Computed properties of Cs3AgO2 (Ibam)

Cs3AgO2 was built from Na3AgO2 (Ibam) by replacing Na by Cs.

How was it computed?
The geometry is from r2SCAN (our DFT code, 500 eV cutoff) under symmetry constraints. Single-point runs followed with the hybrid HSE06 (our DFT code). Values from PBEsol (our DFT code) follow a separate relaxation.

Computing times, on virtual CPUs of a shared AMD EPYC server
Method | k-points | One run
r2SCAN (our DFT code) | 6×6×6 | 2.3 min on 1 CPU
PBEsol (our DFT code) | 6×6×6 | 69 s on 1 CPU
MS0 (VASP) | 6×6×6 | not given
r2SCAN+D3(BJ) (our DFT code) | 6×6×6 | 81 s on 1 CPU
HSE06 (our DFT code) | 3×3×3 | 52 s on 2 CPUs
HISS+SOC (our DFT code) | 3×3×3 | 5.2 min on 6 CPUs
One run is the wall time to compute the 12-atom cell from scratch, at fixed geometry with those k-points, plus any analysis of its bands, orbitals and charges, which differs between methods.

A machine-learned potential finds that this structure, once disturbed, distorts and gains at least 64 meV per atom.

Where are the atoms?
The crystal is orthorhombic (Ibam). Its primitive cell in POSCAR format:
Cs3AgO2
1.0
-3.4013 6.6659 3.8771
3.4013 -6.6659 3.8771
3.4013 6.6659 -3.8771
O Cs Ag
4 6 2
Direct
0.6087 0.7843 0.3931
0.3913 0.2157 0.6069
0.8913 0.2843 0.1756
0.1087 0.7157 0.8244
0.75 0.75 0
0.25 0.25 0
0.0338 0.75 0.2838
0.9662 0.25 0.7162
0.4662 0.75 0.7162
0.5338 0.25 0.2838
0.5 0 0.5
0 0.5 0.5

What does the calculation predict?
Band gap (eV): r2SCAN gives 1.83, HSE06 gives 2.68, PBEsol gives 1.51
Formation energy (eV/atom): r2SCAN gives −0.958, PBEsol gives −0.891
Volume per atom (Å³): r2SCAN gives 29.30, PBEsol gives 28.13
Harmonic-mean electron mass (m_e): r2SCAN gives 0.695, PBEsol gives 0.714
Long-wavelength refractive index: r2SCAN gives 1.92, PBEsol gives 2.03

In r2SCAN the gap is nearly direct; the valence edge is mainly O p.

What is known of its stability?
At 0 K, r2SCAN finds a vibration that is very soft or unstable.